Relaxed structures: Cd3Al2Ge3C2

In Cd3Al2Ge3C2 at 3 GPa, every Ge atom was replaced by Si, Sn or Pb. Each began in the structure of Cd3Al2Ge3C2, and the atoms and the lattice relaxed at 3 GPa within its symmetry.

Cd3Al2Ge3C2 (P-6m2), at 3 GPa, relaxed in r2SCAN (VASP):
{"group": "P-6m2", "cell": {"a": 3.756, "c": 14.964}, "sites": [["Al", "2g", 0, 0, 0.2236], ["C", "1c", "1/3", "2/3", 0], ["C", "1f", "2/3", "1/3", 0.5], ["Cd", "1a", 0, 0, 0], ["Cd", "2i", "2/3", "1/3", 0.3427], ["Ge", "1b", 0, 0, 0.5], ["Ge", "2h", "1/3", "2/3", 0.1324]]}

Cd3Al2Ge3C2 (P-6m2), at 3 GPa, relaxed in PBEsol (VASP):
{"group": "P-6m2", "cell": {"a": 3.718, "c": 14.934}, "sites": [["Al", "2g", 0, 0, 0.2268], ["C", "1c", "1/3", "2/3", 0], ["C", "1f", "2/3", "1/3", 0.5], ["Cd", "1a", 0, 0, 0], ["Cd", "2i", "2/3", "1/3", 0.3444], ["Ge", "1b", 0, 0, 0.5], ["Ge", "2h", "1/3", "2/3", 0.1326]]}

Cd3Al2Si3C2 (P-6m2), at 3 GPa, relaxed in r2SCAN (VASP):
{"group": "P-6m2", "cell": {"a": 3.66, "c": 14.939}, "sites": [["Al", "2g", 0, 0, 0.2161], ["C", "1c", "1/3", "2/3", 0], ["C", "1f", "2/3", "1/3", 0.5], ["Cd", "1a", 0, 0, 0], ["Cd", "2i", "2/3", "1/3", 0.3403], ["Si", "1b", 0, 0, 0.5], ["Si", "2h", "1/3", "2/3", 0.1255]]}

Cd3Al2Si3C2 (P-6m2), at 3 GPa, relaxed in PBEsol (VASP):
{"group": "P-6m2", "cell": {"a": 3.619, "c": 14.918}, "sites": [["Al", "2g", 0, 0, 0.2194], ["C", "1c", "1/3", "2/3", 0], ["C", "1f", "2/3", "1/3", 0.5], ["Cd", "1a", 0, 0, 0], ["Cd", "2i", "2/3", "1/3", 0.3422], ["Si", "1b", 0, 0, 0.5], ["Si", "2h", "1/3", "2/3", 0.1261]]}

Cd3Al2Sn3C2 (P-6m2), at 3 GPa, relaxed in r2SCAN (VASP):
{"group": "P-6m2", "cell": {"a": 3.897, "c": 15.671}, "sites": [["Al", "2g", 0, 0, 0.2429], ["C", "1c", "1/3", "2/3", 0], ["C", "1f", "2/3", "1/3", 0.5], ["Cd", "1a", 0, 0, 0], ["Cd", "2i", "2/3", "1/3", 0.3457], ["Sn", "1b", 0, 0, 0.5], ["Sn", "2h", "1/3", "2/3", 0.1395]]}

Cd3Al2Sn3C2 (P-6m2), at 3 GPa, relaxed in PBEsol (VASP):
{"group": "P-6m2", "cell": {"a": 3.847, "c": 15.7}, "sites": [["Al", "2g", 0, 0, 0.2462], ["C", "1c", "1/3", "2/3", 0], ["C", "1f", "2/3", "1/3", 0.5], ["Cd", "1a", 0, 0, 0], ["Cd", "2i", "2/3", "1/3", 0.3478], ["Sn", "1b", 0, 0, 0.5], ["Sn", "2h", "1/3", "2/3", 0.139]]}

Cd3Al2Pb3C2 (P-6m2), at 3 GPa, relaxed in r2SCAN (VASP):
{"group": "P-6m2", "cell": {"a": 4.016, "c": 15.787}, "sites": [["Al", "2g", 0, 0, 0.2559], ["C", "1c", "1/3", "2/3", 0], ["C", "1f", "2/3", "1/3", 0.5], ["Cd", "1a", 0, 0, 0], ["Cd", "2i", "2/3", "1/3", 0.3497], ["Pb", "1b", 0, 0, 0.5], ["Pb", "2h", "1/3", "2/3", 0.1458]]}

Cd3Al2Pb3C2 (P-6m2), at 3 GPa, relaxed in PBEsol (VASP):
{"group": "P-6m2", "cell": {"a": 3.944, "c": 15.956}, "sites": [["Al", "2g", 0, 0, 0.2575], ["C", "1c", "1/3", "2/3", 0], ["C", "1f", "2/3", "1/3", 0.5], ["Cd", "1a", 0, 0, 0], ["Cd", "2i", "2/3", "1/3", 0.3517], ["Pb", "1b", 0, 0, 0.5], ["Pb", "2h", "1/3", "2/3", 0.1439]]}
